Relaxed structures: HfZrTi2N4

One point defect at a time was put into HfZrTi2N4: N vacancy (next to 2 Hf and 4 Ti); Zr vacancy; Hf vacancy. The perfect cell has 32 atoms. Its lattice was held, and the atoms relaxed.

A neutral N vacancy (next to 2 Hf and 4 Ti) in HfZrTi2N4 (Pmmm), 32-atom cell, relaxed in PBEsol (Quantum ESPRESSO):
{"group": "Fmmm", "cell": {"a": 8.767, "b": 12.425, "c": 12.433}, "sites": [["Hf", "8e", 0.25, 0.25, 0], ["Hf", "8g", 0.2422, 0, 0], ["N", "4a", 0, 0, 0], ["N", "8c", 0, 0.25, 0.25], ["N", "8h", 0, 0.2493, 0.5], ["N", "8i", 0, 0, 0.2514], ["N", "32p", 0.2474, 0.1246, 0.3777], ["Ti", "16m", 0, 0.1247, 0.1259], ["Ti", "16m", 0, 0.1329, 0.366], ["Zr", "8d", 0.25, 0, 0.25], ["Zr", "8f", 0.25, 0.25, 0.25]]}

A neutral Zr vacancy in HfZrTi2N4 (Pmmm), 32-atom cell, relaxed in PBEsol (Quantum ESPRESSO):
{"group": "Fmmm", "cell": {"a": 8.767, "b": 12.425, "c": 12.433}, "sites": [["Hf", "8c", 0, 0.25, 0.25], ["Hf", "8i", 0, 0, 0.2444], ["N", "8d", 0.25, 0, 0.25], ["N", "8e", 0.25, 0.25, 0], ["N", "8f", 0.25, 0.25, 0.25], ["N", "8g", 0.246, 0, 0], ["N", "16m", 0, 0.1252, 0.3727], ["N", "16m", 0, 0.1263, 0.128], ["Ti", "32p", 0.2451, 0.1195, 0.1187], ["Zr", "4b", 0, 0, 0.5], ["Zr", "8h", 0, 0.2444, 0]]}

A neutral Hf vacancy in HfZrTi2N4 (Pmmm), 32-atom cell, relaxed in PBEsol (Quantum ESPRESSO):
{"group": "Fmmm", "cell": {"a": 8.767, "b": 12.425, "c": 12.433}, "sites": [["Hf", "4a", 0, 0, 0], ["Hf", "8h", 0, 0.2449, 0.5], ["N", "8d", 0.25, 0, 0.25], ["N", "8e", 0.25, 0.25, 0], ["N", "8f", 0.25, 0.25, 0.25], ["N", "8g", 0.2495, 0, 0], ["N", "16m", 0, 0.125, 0.123], ["N", "16m", 0, 0.1263, 0.3756], ["Ti", "32p", 0.2422, 0.1199, 0.3793], ["Zr", "8c", 0, 0.25, 0.25], ["Zr", "8i", 0, 0, 0.2553]]}
